Relaxed structures: Fe5GaGe2

One point defect at a time was put into Fe5GaGe2: Fe vacancy (next to 8 Fe); Ge-on-Ga antisite. The perfect cell has 32 atoms. Its lattice was held, and the atoms relaxed.

Fe5GaGe2 (I4/mmm), spin-polarized, relaxed in PBEsol (GPAW):
{"group": "I4/mmm", "cell": {"a": 5.657, "c": 5.677}, "sites": [["Fe", "2a", 0, 0, 0], ["Fe", "8f", 0.25, 0.25, 0.25], ["Ga", "2b", 0, 0, 0.5], ["Ge", "4c", 0, 0.5, 0]]}

A neutral Fe vacancy (next to 8 Fe) in Fe5GaGe2 (I4/mmm), 32-atom cell, spin-polarized, relaxed in PBEsol (GPAW) (doubtful):
{"group": "I4/mmm", "cell": {"a": 8.001, "c": 11.354}, "sites": [["Fe", "2b", 0, 0, 0.5], ["Fe", "4d", 0, 0.5, 0.25], ["Fe", "16n", 0, 0.2487, 0.3756], ["Fe", "16n", 0, 0.253, 0.1264], ["Ga", "4c", 0, 0.5, 0], ["Ga", "4e", 0, 0, 0.2461], ["Ge", "8f", 0.25, 0.25, 0.25], ["Ge", "8h", 0.2452, 0.2452, 0]]}

A neutral Ge-on-Ga antisite in Fe5GaGe2 (I4/mmm), 32-atom cell, spin-polarized, relaxed in PBEsol (GPAW):
{"group": "I4/mmm", "cell": {"a": 8.001, "c": 11.354}, "sites": [["Fe", "4c", 0, 0.5, 0], ["Fe", "4e", 0, 0, 0.2489], ["Fe", "16n", 0, 0.2476, 0.3768], ["Fe", "16n", 0, 0.2503, 0.1257], ["Ga", "2a", 0, 0, 0], ["Ga", "4d", 0, 0.5, 0.25], ["Ge", "2b", 0, 0, 0.5], ["Ge", "8f", 0.25, 0.25, 0.25], ["Ge", "8h", 0.2478, 0.2478, 0]]}
